Trigonal AgNa2Cl3 from first principles

AgNa2Cl3 was derived from KNa2Cl3 (P-3m1) by replacing K by Ag.

PBEsol: plane-wave DFT (VASP), gave the structure
HSE06: hybrid DFT (VASP), relaxed for itself
PET-OMAD-S: machine-learned potential, relaxed for itself
r2SCAN: meta-GGA DFT (GPAW), relaxed for itself

Computing times, on virtual CPUs of a shared Intel Xeon server
Method | k-points | One run
PBEsol (VASP) | 8×8×3 | not given
r2SCAN (GPAW) | 8×8×3 | 1.8 min on 2 CPUs
HSE06 (VASP) | 4×4×2 | not given
PBEsol0 (VASP) | 4×4×2 | not given
RPA@r2SCAN (VASP) | n/a | not given
PET-OMAD-S | n/a | under 1 s on 1 CPU
One run is the wall time to compute the 6-atom cell from scratch, at fixed geometry with those k-points, plus any analysis of its bands, orbitals and charges, which differs between methods. Semilocal runs correct the energies, forces and stresses of HSE06 (VASP) and PBEsol0 (VASP) for a coarse k-mesh, and a single run's time leaves them out. The RPA's time for a cell covers about twenty starts of its program, on the primitive cell and several k-meshes, which count as one run.

The HSE06 k-mesh is coarse, which can put its gap about 0.05 eV off.

The crystal is trigonal, P-3m1 (No. 164), with a = 3.957 Å, c = 9.437 Å. Its sites are Na 2d (1/3, 2/3, 0.329); Cl 1b (0, 0, 1/2), 2d (2/3, 1/3, 0.159); Ag 1a (0, 0, 0). Na has 6 Cl at 2.79 to 2.80 Å; Ag has 6 Cl at 2.73 Å.

Property | PBEsol | HSE06 | PET-OMAD-S | r2SCAN
Band gap (eV) | 2.69 | 4.38 | n/a | 3.46
Formation energy (eV/atom) | −1.359 | −1.474 | −1.356 | −1.600
Volume per atom (Å³) | 21.33 | 22.35 | 21.42 | 21.79
Mean static permittivity | 7.7 | n/a | n/a | n/a
Bulk modulus (GPa) | 34 | 30 | 30 | 34
Harmonic-mean electron mass (m_e) | 0.373 | 0.401 | n/a | 0.419
Harmonic-mean hole mass (m_e) | 1.67 | 1.75 | n/a | n/a
Long-wavelength refractive index | 1.79 | n/a | n/a | n/a
Shear modulus (GPa) | 12 | 11 | 13 | 13
Debye temperature from elasticity (K) | 229 | 220 | 233 | 241

In PBEsol the gap is nearly direct; the valence edge is mainly Ag d and Cl p; the conduction edge is mainly Ag s and Cl s. AK13 in the program VASP disagrees on the harmonic-mean electron mass, giving 0.939 m_e.

At 0 K, PBEsol finds no imaginary vibration at the zone centre. The RPA's numerical error is about 5 meV per atom in a crystal with a clear gap and 15 in one without, or at times three times that, so it doesn't resolve smaller differences. In RPA@r2SCAN (VASP), at the PBEsol geometry and so with some strain energy, this crystal's formation energy from the elements is −1.620 eV/atom.